Relaxed structures: NaLiNb2O6

In NaLiNb2O6, one Li atom in 4 was replaced by Mg, Hg or Pb. All runs used one cell of 40 atoms, in which the atoms and the lattice relaxed.

Mg substituting for Li in NaLiNb2O6 (R3), 1 in 4, relaxed in PBE (Quantum ESPRESSO):
{"group": "R3", "cell": {"a": 10.779, "c": 14.001}, "sites": [["Li", "9b", 0.1662, 0.3374, 0.1205], ["Mg", "3a", 0, 0, 0.7852], ["Na", "3a", 0, 0, 0.261], ["Na", "9b", 0.1652, 0.3341, 0.5949], ["Nb", "3a", 0, 0, 0.4977], ["Nb", "3a", 0, 0, 0.9976], ["Nb", "9b", 0.0021, 0.5008, 0.0001], ["Nb", "9b", 0.1672, 0.8293, 0.8286], ["O", "9b", 0.0033, 0.2153, 0.2337], ["O", "9b", 0.0048, 0.7118, 0.2323], ["O", "9b", 0.0292, 0.8628, 0.3999], ["O", "9b", 0.0336, 0.366, 0.4027], ["O", "9b", 0.0425, 0.16, 0.8973], ["O", "9b", 0.146, 0.6667, 0.4014], ["O", "9b", 0.1687, 0.1341, 0.0692], ["O", "9b", 0.1707, 0.0463, 0.5638]]}

Hg substituting for Li in NaLiNb2O6 (R3), 1 in 4, spin-polarized, relaxed in PBE (Quantum ESPRESSO):
{"group": "R3", "cell": {"a": 11.022, "c": 14.035}, "sites": [["Hg", "3a", 0, 0, 0.7443], ["Li", "9b", 0.1682, 0.3371, 0.1279], ["Na", "3a", 0, 0, 0.2595], ["Na", "9b", 0.1677, 0.831, 0.5954], ["Nb", "3a", 0, 0, 0.0017], ["Nb", "3a", 0, 0, 0.5029], ["Nb", "9b", 0.009, 0.5047, 0.0031], ["Nb", "9b", 0.1683, 0.8313, 0.8336], ["O", "9b", 0.0035, 0.7758, 0.7311], ["O", "9b", 0.0058, 0.2156, 0.2315], ["O", "9b", 0.0065, 0.7227, 0.2287], ["O", "9b", 0.0356, 0.8749, 0.4006], ["O", "9b", 0.0434, 0.3715, 0.4035], ["O", "9b", 0.0552, 0.1712, 0.9021], ["O", "9b", 0.1664, 0.1192, 0.0674], ["O", "9b", 0.1721, 0.0506, 0.5639]]}

Pb substituting for Li in NaLiNb2O6 (R3), 1 in 4, relaxed in PBE (Quantum ESPRESSO):
{"group": "R3", "cell": {"a": 11.065, "c": 13.943}, "sites": [["Li", "9b", 0.172, 0.8143, 0.1273], ["Na", "3a", 0, 0, 0.253], ["Na", "9b", 0.1698, 0.3407, 0.5884], ["Nb", "3a", 0, 0, 0.5012], ["Nb", "3a", 0, 0, 0.992], ["Nb", "9b", 0.0113, 0.5083, 0.0003], ["Nb", "9b", 0.1715, 0.3431, 0.8275], ["O", "9b", 0.0008, 0.2175, 0.2398], ["O", "9b", 0.0079, 0.7781, 0.7297], ["O", "9b", 0.0107, 0.7287, 0.2266], ["O", "9b", 0.0304, 0.8694, 0.4048], ["O", "9b", 0.0559, 0.3767, 0.4108], ["O", "9b", 0.0623, 0.1668, 0.8991], ["O", "9b", 0.1678, 0.1042, 0.0676], ["O", "9b", 0.1679, 0.048, 0.5706], ["Pb", "3a", 0, 0, 0.7509]]}
